Relaxed structures: B3N2P

Films of B3N2P with (100) faces were cut to different thicknesses. Each has the bulk's composition, and bare surfaces. Indices refer to the conventional cell of the ordered crystal (Imm2). The in-plane lattice was held at the bulk's, and all atoms relaxed.

B3N2P (Imm2), relaxed in LDA (VASP):
{"group": "Imm2", "cell": {"a": 2.755, "b": 8.348, "c": 3.918}, "sites": [["B", "2b", 0, 0.5, 0.9375], ["B", "4d", 0, 0.1873, 0.0272], ["N", "4d", 0, 0.3273, 0.7543], ["P", "2a", 0, 0, 0.7493]]}

The (100) surface of B3N2P (Imm2), 4.1 Å film, relaxed in LDA (VASP):
18
Lattice="3.9177 0 0 0 8.3483 0 0 0 15.7531" pbc="T T F"
P 0.962 4.174 6.125
N 1.124 1.37 6.592
N 1.124 6.978 6.592
B 1.644 0 6.651
B 1.876 2.609 6.761
B 1.876 5.739 6.761
P 3.08 0 7.877
B 0.169 1.562 7.877
N 2.987 2.758 7.877
B 3.758 4.174 7.877
N 2.987 5.59 7.877
B 0.169 6.786 7.877
B 1.876 2.609 8.992
B 1.876 5.739 8.992
B 1.644 0 9.102
N 1.124 1.37 9.161
N 1.124 6.978 9.161
P 0.962 4.174 9.628

The (100) surface of B3N2P (Imm2), 5.5 Å film, relaxed in LDA (VASP):
24
Lattice="3.9177 0 0 0 8.3483 0 0 0 17.1296" pbc="T T F"
P 1.012 4.174 6.092
B 1.624 0 6.735
N 1.098 1.373 6.707
N 1.098 6.976 6.707
B 1.881 2.607 6.821
B 1.881 5.742 6.821
B 3.733 4.174 7.724
B 0.102 1.559 7.829
N 3.004 2.756 7.799
N 3.004 5.592 7.799
B 0.102 6.79 7.829
P 3.009 0 7.897
P 1.05 4.174 9.233
N 1.046 1.418 9.33
B 2.06 2.616 9.3
B 2.06 5.733 9.3
N 1.046 6.931 9.33
B 1.774 0 9.406
B 3.84 1.567 10.308
B 3.84 6.781 10.308
N 3.057 2.801 10.423
B 3.583 4.174 10.394
N 3.057 5.547 10.423
P 2.971 0 11.038

The (100) surface of B3N2P (Imm2), 6.9 Å film, relaxed in LDA (VASP):
30
Lattice="3.9177 0 0 0 8.3483 0 0 0 18.5062" pbc="T T F"
P 1.004 4.174 6.095
B 1.602 0 6.702
N 1.09 1.379 6.695
N 1.09 6.969 6.695
B 1.861 2.607 6.838
B 1.861 5.741 6.838
P 3.026 0 7.829
B 3.736 4.174 7.75
B 0.128 1.566 7.905
N 2.982 2.758 7.879
N 2.982 5.59 7.879
B 0.128 6.783 7.905
B 1.729 0 9.253
N 1.024 1.451 9.253
B 2.092 2.641 9.253
P 0.969 4.174 9.253
B 2.092 5.707 9.253
N 1.024 6.897 9.253
B 0.128 1.566 10.601
N 2.982 2.758 10.627
N 2.982 5.59 10.627
B 0.128 6.783 10.601
P 3.026 0 10.677
B 3.736 4.174 10.756
B 1.861 2.607 11.668
B 1.861 5.741 11.668
B 1.602 0 11.804
N 1.09 1.379 11.812
N 1.09 6.969 11.812
P 1.004 4.174 12.411

The (100) surface of B3N2P (Imm2), 8.3 Å film, relaxed in LDA (VASP):
36
Lattice="3.9177 0 0 0 8.3483 0 0 0 19.8827" pbc="T T F"
P 1.005 4.174 6.099
B 1.597 0 6.715
N 1.084 1.382 6.723
N 1.084 6.966 6.723
B 1.857 2.607 6.854
B 1.857 5.741 6.854
B 3.728 4.174 7.741
P 3.022 0 7.818
B 0.114 1.568 7.918
N 2.978 2.757 7.887
N 2.978 5.591 7.887
B 0.114 6.78 7.918
B 1.729 0 9.236
P 0.987 4.174 9.224
N 1.023 1.44 9.29
B 2.092 2.627 9.289
B 2.092 5.722 9.289
N 1.023 6.908 9.29
B 0.133 1.547 10.594
N 2.982 2.734 10.593
B 3.688 4.174 10.647
N 2.982 5.615 10.593
B 0.133 6.801 10.594
P 2.945 0 10.659
N 1.019 1.417 11.996
B 2.073 2.606 11.965
B 2.073 5.742 11.965
N 1.019 6.932 11.996
B 1.769 0 12.142
P 1.063 4.174 12.065
B 3.816 1.567 13.028
B 3.816 6.781 13.028
N 3.043 2.792 13.159
B 3.556 4.174 13.168
N 3.043 5.557 13.159
P 2.964 0 13.784
